Relaxed structures: CaCuP

The amount of Ge in CaCuP was varied, by putting it in place of one P atom in cells of 24 and 12 atoms. In each cell the atoms and the lattice relaxed.

Ge substituting for P in CaCuP (P63/mmc), 12.5% Ge, relaxed in r2SCAN (VASP):
{"group": "P-6m2", "cell": {"a": 8.035, "c": 8.008}, "sites": [["Ca", "2i", "2/3", "1/3", 0.2489], ["Ca", "6n", 0.1665, 0.3329, 0.2488], ["Cu", "1a", 0, 0, 0], ["Cu", "1d", "1/3", "2/3", 0.5], ["Cu", "3j", 0.5002, 0.0004, 0], ["Cu", "3k", 0.341, 0.1705, 0.5], ["Ge", "1b", 0, 0, 0.5], ["P", "1c", "1/3", "2/3", 0], ["P", "3j", 0.3345, 0.1673, 0], ["P", "3k", 0.0003, 0.5001, 0.5]]}

Ge substituting for P in CaCuP (P63/mmc), 12.5% Ge, relaxed in PBEsol (Quantum ESPRESSO):
{"group": "P-6m2", "cell": {"a": 7.974, "c": 7.879}, "sites": [["Ca", "2i", "2/3", "1/3", 0.2508], ["Ca", "6n", 0.1667, 0.3334, 0.2512], ["Cu", "1b", 0, 0, 0.5], ["Cu", "1c", "1/3", "2/3", 0], ["Cu", "3j", 0.3413, 0.1706, 0], ["Cu", "3k", 0.5003, 0.0005, 0.5], ["Ge", "1a", 0, 0, 0], ["P", "1d", "1/3", "2/3", 0.5], ["P", "3j", 0.0005, 0.5002, 0], ["P", "3k", 0.3344, 0.1672, 0.5]]}

Ge substituting for P in CaCuP (P63/mmc), 25% Ge, relaxed in r2SCAN (VASP):
12
Lattice="4.0277 0 0 -2.0138 3.488 0 0 0 16.2027" pbc="T T T"
P 0 2.325 1.913
Cu 2.014 1.163 1.966
Ca 0 0 3.965
Ge 2.014 1.163 6.076
Cu 0 2.325 6.076
Ca 0 0 8.187
Cu 2.014 1.163 10.186
P 0 2.325 10.239
Ca 0 0 12.184
P 2.014 1.163 14.177
Cu 0 2.325 14.177
Ca 0 0 16.171

Ge substituting for P in CaCuP (P63/mmc), 25% Ge, relaxed in PBEsol (Quantum ESPRESSO):
12
Lattice="3.9978 0 0 -1.9989 3.4622 0 0 0 15.9518" pbc="T T T"
Cu 1.999 1.154 1.941
P 0 2.308 1.882
Ca 0 0 3.903
Ge 1.999 1.154 5.982
Cu 0 2.308 5.982
Ca 0 0 8.061
Cu 1.999 1.154 10.023
P 0 2.308 10.082
Ca 0 0 11.995
P 1.999 1.154 13.958
Cu 0 2.308 13.958
Ca 0 0 15.921
